Computed properties of Ag5F4Cl (I4/m)

This crystal was modelled from Ag5F4Br (I4/m) by replacing Br by Cl.

VASP relaxed the cell in r2SCAN, with PBE PAW potentials (F, Cl, Ag), a 520 eV cutoff, Gaussian smearing of 0.1 eV. That geometry also served for the hybrid HSE06 (VASP). A copy was also relaxed with PBEsol (GPAW) and the machine-learned potential PET-MAD-S 1.6.

Computing times, on virtual CPUs of a shared AMD EPYC server
Method | k-points | One run
r2SCAN (VASP) | 7×7×7 | not given
PBEsol (GPAW) | 7×7×7 | 3.3 min on 6 CPUs
MS0 (VASP) | 7×7×7 | not given
HSE06 (VASP) | 3×3×3 | not given
PET-MAD-S 1.6 | n/a | under 1 s on 1 CPU
One run is the wall time to compute the 10-atom cell from scratch, at fixed geometry with those k-points, plus any analysis of its bands, orbitals and charges, which differs between methods. Semilocal runs correct the energies, forces and stresses of HSE06 (VASP) for a coarse k-mesh, and a single run's time leaves them out.

Optical values are for the mean permittivity over polarisations, from direct transitions, broadened by 0.1 eV or more, and lack excitons, local fields and phonons. They have a k-mesh of their own (10×10×10), which can leave them a few per cent off. The onset of absorption is not the band gap. In tests on known crystals, it was typically 23% too low in PBEsol and 8% too low in r2SCAN. Free electrons have Gaussian fillings of 0.2 eV here, and an assumed damping of 0.1 eV. In tests on transparent crystals, the index at 589 nm was typically 11% too high in PBEsol and 6% too high in r2SCAN. In tests on known metals, the reflectance of orange or red light was typically 5 points off, but up to 30 in coloured ones such as copper and gold. In tests on known crystals, the index and extinction at 193 nm were typically 0.1 off, and at times 0.6. A method whose gap is too narrow can find absorption in a crystal that is really transparent at that wavelength. The HSE06 k-mesh is coarse, which can put its gap about 0.05 eV off. The density of states is a broadened average over interpolated bands, and can be 20% or more from the value at the Fermi level itself.

{"space_group": "I4/m (No. 87)", "abc_angstrom": [7.916, 7.916, 5.068], "angles": [90, 90, 90], "sites": [["F", "8h", 0.2999, 0.1117, 0], ["Cl", "2b", 0, 0, 0.5], ["Ag", "2a", 0, 0, 0], ["Ag", "8h", 0.1736, 0.3922, 0]]}

Property | Method and value
Band gap (eV) | r2SCAN gives 0.31, HSE06 gives 1.50, PBEsol gives 0.00
Formation energy (eV/atom) | r2SCAN gives −1.053, PBEsol gives −0.765, PET-MAD-S 1.6 gives −1.067
Volume per atom (Å³) | r2SCAN gives 15.88, PBEsol gives 15.11, PET-MAD-S 1.6 gives 15.84
Onset of strong absorption (10 per μm), in eV | r2SCAN gives 2.57
Reflectance at 589 nm (%) | r2SCAN gives 16.5, PBEsol gives 23.7
Refractive index at 589 nm | r2SCAN gives 2.35, PBEsol gives 2.23
Extinction coefficient at 193 nm | r2SCAN gives 0.72, PBEsol gives 0.79
Density of states at E_F (states/eV per atom) | PBEsol gives 0.17

In r2SCAN the valence edge is mainly Ag d; the conduction edge is mainly Ag s.

At 0 K, PET-MAD-S 1.6 finds it unstable, with imaginary vibration at the zone centre (down to 39i cm⁻¹).